Relaxed structures: PbGe

The amount of Bi in PbGe was varied, by putting it in place of one Pb atom in cells of 32, 16 and 8 atoms. In each cell the atoms and the lattice relaxed.

PbGe (F-43m), relaxed in r2SCAN (VASP):
{"group": "F-43m", "cell": {"a": 6.345}, "sites": [["Ge", "4b", 0, 0, 0.5], ["Pb", "4d", 0.25, 0.25, 0.75]]}

PbGe (F-43m), relaxed in RPBE (GPAW):
{"group": "F-43m", "cell": {"a": 6.504}, "sites": [["Ge", "4b", 0, 0, 0.5], ["Pb", "4d", 0.25, 0.25, 0.75]]}

PbGe (F-43m), relaxed in SCAN (GPAW):
{"group": "F-43m", "cell": {"a": 6.287}, "sites": [["Ge", "4b", 0, 0, 0.5], ["Pb", "4d", 0.25, 0.25, 0.75]]}

Bi substituting for Pb in PbGe (F-43m), 6.25% Bi, relaxed in r2SCAN (VASP):
{"group": "I-43m", "cell": {"a": 12.718}, "sites": [["Bi", "2a", 0, 0, 0], ["Ge", "8c", 0.1269, 0.1269, 0.8731], ["Ge", "24g", 0.1241, 0.3746, 0.6254], ["Pb", "6b", 0, 0, 0.5], ["Pb", "24g", 0.0021, 0.2503, 0.2503]]}

Bi substituting for Pb in PbGe (F-43m), 6.25% Bi, relaxed in PBE (Quantum ESPRESSO):
{"group": "I-43m", "cell": {"a": 12.901}, "sites": [["Bi", "2a", 0, 0, 0], ["Ge", "8c", 0.1267, 0.1267, 0.8733], ["Ge", "24g", 0.1242, 0.3747, 0.6253], ["Pb", "6b", 0, 0, 0.5], ["Pb", "24g", 0.0019, 0.2503, 0.2503]]}

Bi substituting for Pb in PbGe (F-43m), 12.5% Bi, relaxed in r2SCAN (VASP):
{"group": "F-43m", "cell": {"a": 12.741}, "sites": [["Bi", "4a", 0, 0, 0], ["Ge", "16e", 0.1242, 0.1242, 0.3758], ["Ge", "16e", 0.1275, 0.1275, 0.8725], ["Pb", "4b", 0, 0, 0.5], ["Pb", "24g", 0.0029, 0.25, 0.25]]}

Bi substituting for Pb in PbGe (F-43m), 12.5% Bi, relaxed in PBE (Quantum ESPRESSO):
{"group": "F-43m", "cell": {"a": 12.915}, "sites": [["Bi", "4a", 0, 0, 0], ["Ge", "16e", 0.1243, 0.1243, 0.3757], ["Ge", "16e", 0.1274, 0.1274, 0.8726], ["Pb", "4b", 0, 0, 0.5], ["Pb", "24g", 0.0029, 0.25, 0.25]]}

Bi substituting for Pb in PbGe (F-43m), 25% Bi, relaxed in r2SCAN (VASP):
{"group": "P-43m", "cell": {"a": 6.408}, "sites": [["Bi", "1a", 0, 0, 0], ["Ge", "4e", 0.253, 0.253, 0.253], ["Pb", "3c", 0, 0.5, 0.5]]}

Bi substituting for Pb in PbGe (F-43m), 25% Bi, relaxed in PBE (Quantum ESPRESSO):
{"group": "P-43m", "cell": {"a": 6.487}, "sites": [["Bi", "1a", 0, 0, 0], ["Ge", "4e", 0.2529, 0.2529, 0.2529], ["Pb", "3c", 0, 0.5, 0.5]]}

Bi substituting for Pb in PbGe (F-43m), 25% Bi, relaxed in RPBE (GPAW):
{"group": "P-43m", "cell": {"a": 6.56}, "sites": [["Bi", "1a", 0, 0, 0], ["Ge", "4e", 0.2528, 0.2528, 0.2528], ["Pb", "3c", 0, 0.5, 0.5]]}

Bi substituting for Pb in PbGe (F-43m), 25% Bi, relaxed in SCAN (GPAW):
{"group": "P-43m", "cell": {"a": 6.35}, "sites": [["Bi", "1a", 0, 0, 0], ["Ge", "4e", 0.2537, 0.2537, 0.2537], ["Pb", "3c", 0, 0.5, 0.5]]}
